Relaxed structures: W2S3Te

In W2S3Te, one S atom in 12 (site 3 of 3) was replaced by P, As or Br. All runs used one cell of 24 atoms, in which the atoms and the lattice relaxed.

P substituting for S (site 3 of 3) in W2S3Te (P3m1), 1 in 12, relaxed in PBE+D3(BJ) (VASP):
{"group": "P3m1", "cell": {"a": 6.489, "c": 12.358}, "sites": [["P", "1a", 0, 0, 0.8841], ["S", "1a", 0, 0, 0.6323], ["S", "1c", "2/3", "1/3", 0.109], ["S", "3d", 0.0009, 0.5004, 0.8811], ["S", "3d", 0.1655, 0.3309, 0.1087], ["S", "3d", 0.5013, 0.0026, 0.6327], ["Te", "1c", "2/3", "1/3", 0.3887], ["Te", "3d", 0.1669, 0.3338, 0.3895], ["W", "1a", 0, 0, 0.2312], ["W", "1c", "2/3", "1/3", 0.7577], ["W", "3d", 0.0005, 0.5003, 0.2299], ["W", "3d", 0.1662, 0.3323, 0.7572]]}

As substituting for S (site 3 of 3) in W2S3Te (P3m1), 1 in 12, relaxed in PBE+D3(BJ) (VASP):
{"group": "P3m1", "cell": {"a": 6.5, "c": 12.394}, "sites": [["As", "1a", 0, 0, 0.8935], ["S", "1a", 0, 0, 0.6331], ["S", "1c", "2/3", "1/3", 0.1102], ["S", "3d", 0.0008, 0.5004, 0.8787], ["S", "3d", 0.1656, 0.3312, 0.1103], ["S", "3d", 0.5014, 0.0028, 0.6309], ["Te", "1c", "2/3", "1/3", 0.389], ["Te", "3d", 0.1668, 0.3337, 0.3898], ["W", "1a", 0, 0, 0.232], ["W", "1c", "2/3", "1/3", 0.7558], ["W", "3d", 0.0003, 0.5001, 0.2308], ["W", "3d", 0.1677, 0.3354, 0.7551]]}

Br substituting for S (site 3 of 3) in W2S3Te (P3m1), 1 in 12, relaxed in PBE+D3(BJ) (VASP):
{"group": "P3m1", "cell": {"a": 6.493, "c": 12.58}, "sites": [["Br", "1a", 0, 0, 0.897], ["S", "1a", 0, 0, 0.6361], ["S", "1c", "2/3", "1/3", 0.1121], ["S", "3d", 0.0009, 0.5004, 0.6297], ["S", "3d", 0.1671, 0.3343, 0.1127], ["S", "3d", 0.5004, 0.0008, 0.8766], ["Te", "1c", "2/3", "1/3", 0.3888], ["Te", "3d", 0.1665, 0.3331, 0.3886], ["W", "1a", 0, 0, 0.2327], ["W", "1c", "2/3", "1/3", 0.7534], ["W", "3d", 0.172, 0.3441, 0.7529], ["W", "3d", 0.5003, 0.0006, 0.2328]]}
